Relaxed structures: TaPd

In TaPd, one Pd atom in 16 was replaced by Mg or Ga. All runs used one cell of 32 atoms, in which the atoms and the lattice relaxed.

Mg substituting for Pd in TaPd (P4/nmm), 1 in 16, relaxed in r2SCAN:
{"group": "I4mm", "cell": {"a": 9.305, "c": 12.184}, "sites": [["Mg", "2a", 0, 0, 0.4275], ["Pd", "2a", 0, 0, 0.9401], ["Pd", "4b", 0, 0.5, 0.4369], ["Pd", "8c", 0.248, 0.248, 0.442], ["Pd", "8d", 0, 0.2435, 0.3109], ["Pd", "8d", 0, 0.248, 0.8098], ["Ta", "2a", 0, 0, 0.1858], ["Ta", "2a", 0, 0, 0.6916], ["Ta", "4b", 0, 0.5, 0.1997], ["Ta", "8c", 0.2489, 0.2489, 0.1995], ["Ta", "8d", 0, 0.2509, 0.0511], ["Ta", "8d", 0, 0.2561, 0.5572]]}

Mg substituting for Pd in TaPd (P4/nmm), 1 in 16, relaxed in PBEsol:
{"group": "I4mm", "cell": {"a": 9.281, "c": 12.04}, "sites": [["Mg", "2a", 0, 0, 0.4282], ["Pd", "2a", 0, 0, 0.9397], ["Pd", "4b", 0, 0.5, 0.4364], ["Pd", "8c", 0.2481, 0.2481, 0.4415], ["Pd", "8d", 0, 0.2437, 0.3112], ["Pd", "8d", 0, 0.2478, 0.8103], ["Ta", "2a", 0, 0, 0.1856], ["Ta", "2a", 0, 0, 0.6921], ["Ta", "4b", 0, 0.5, 0.1998], ["Ta", "8c", 0.2489, 0.2489, 0.1991], ["Ta", "8d", 0, 0.2511, 0.0511], ["Ta", "8d", 0, 0.2563, 0.5573]]}

Ga substituting for Pd in TaPd (P4/nmm), 1 in 16, relaxed in r2SCAN:
{"group": "I4mm", "cell": {"a": 9.308, "c": 12.11}, "sites": [["Ga", "2a", 0, 0, 0.4365], ["Pd", "2a", 0, 0, 0.941], ["Pd", "4b", 0, 0.5, 0.4353], ["Pd", "8c", 0.2486, 0.2486, 0.9407], ["Pd", "8d", 0, 0.2385, 0.3143], ["Pd", "8d", 0, 0.2462, 0.8084], ["Ta", "2a", 0, 0, 0.1894], ["Ta", "2a", 0, 0, 0.6885], ["Ta", "4b", 0, 0.5, 0.2011], ["Ta", "8c", 0.2491, 0.2491, 0.1987], ["Ta", "8d", 0, 0.2509, 0.0518], ["Ta", "8d", 0, 0.2557, 0.5542]]}

Ga substituting for Pd in TaPd (P4/nmm), 1 in 16, relaxed in PBEsol:
{"group": "I4mm", "cell": {"a": 9.282, "c": 11.976}, "sites": [["Ga", "2a", 0, 0, 0.4364], ["Pd", "2a", 0, 0, 0.9406], ["Pd", "4b", 0, 0.5, 0.4348], ["Pd", "8c", 0.2487, 0.2487, 0.9403], ["Pd", "8d", 0, 0.2384, 0.3146], ["Pd", "8d", 0, 0.246, 0.8089], ["Ta", "2a", 0, 0, 0.1888], ["Ta", "2a", 0, 0, 0.6889], ["Ta", "4b", 0, 0.5, 0.2012], ["Ta", "8c", 0.249, 0.249, 0.1984], ["Ta", "8d", 0, 0.2512, 0.0517], ["Ta", "8d", 0, 0.2556, 0.5544]]}
